Orthorhombic Cd3PbSSeTe2 from first principles

This crystal was built from Pb4SSeTe2 (Pmmm; itself made from Pb2STe by substitution) by replacing 75% of the Pb by Cd in an ordered pattern.

Method
Structure relaxed by r2SCAN in the program VASP. Also run on that structure: MVS (VASP). Relaxed separately: PBEsol (VASP) and the machine-learned potential PET-OMAD-S.

Computing times, on virtual CPUs of a shared Intel Xeon server
Method | k-points | One run
r2SCAN (VASP) | 5×5×5 | not given
r2SCAN (GPAW) | 5×5×5 | 26 min on 8 CPUs
PBEsol (VASP) | 5×5×5 | not given
MVS (VASP) | 5×5×5 | not given
HSE06 (VASP) | 3×3×3 | not given
PET-OMAD-S | n/a | under 1 s on 1 CPU
One run is the wall time to compute the 16-atom cell from scratch, at fixed geometry with those k-points, plus any analysis of its bands, orbitals and charges, which differs between methods.

A machine-learned potential finds that this structure, once disturbed, distorts and gains at least 108 meV per atom. The formation energy's elemental references include the S8 molecule. MVS is the meta-GGA “made very simple”, a forerunner of SCAN. The density of states is a broadened average over interpolated bands, and can be 20% or more from the value at the Fermi level itself.

Structure
The crystal is orthorhombic (Fmmm). Its primitive cell in POSCAR format:
Cd3PbSSeTe2
1.0
4.2038 5.9908 0
4.2038 -5.9908 0
-4.2038 0 -8.4342
S Se Te Cd Pb
2 2 4 6 2
Direct
0 0.5 0.5
0.5 0 0.5
0.2612 0.7612 0
0.7388 0.2388 0
0.1353 0.1121 0.7475
0.6121 0.6353 0.7475
0.8647 0.8879 0.2525
0.3879 0.3647 0.2525
0 0 0
0.5 0.5 0
0.371 0.871 0.742
0.75 0.75 0.5
0.25 0.25 0.5
0.629 0.129 0.258
0.8701 0.3701 0.7402
0.1299 0.6299 0.2598

Properties
Property | Method and value
Formation energy (eV/atom) | r2SCAN gives −0.494, PBEsol gives −0.351, PET-OMAD-S gives −0.351
Volume per atom (Å³) | r2SCAN gives 26.55, PBEsol gives 25.59, PET-OMAD-S gives 25.58
Density of states within 0.4 eV of E_F (states/eV per atom) | r2SCAN gives 0.18, PBEsol gives 0.23, MVS gives 0.12

It has no band gap in r2SCAN.

Stability
At 0 K, PET-OMAD-S finds it unstable, with imaginary vibration at the zone centre (down to 69i cm⁻¹).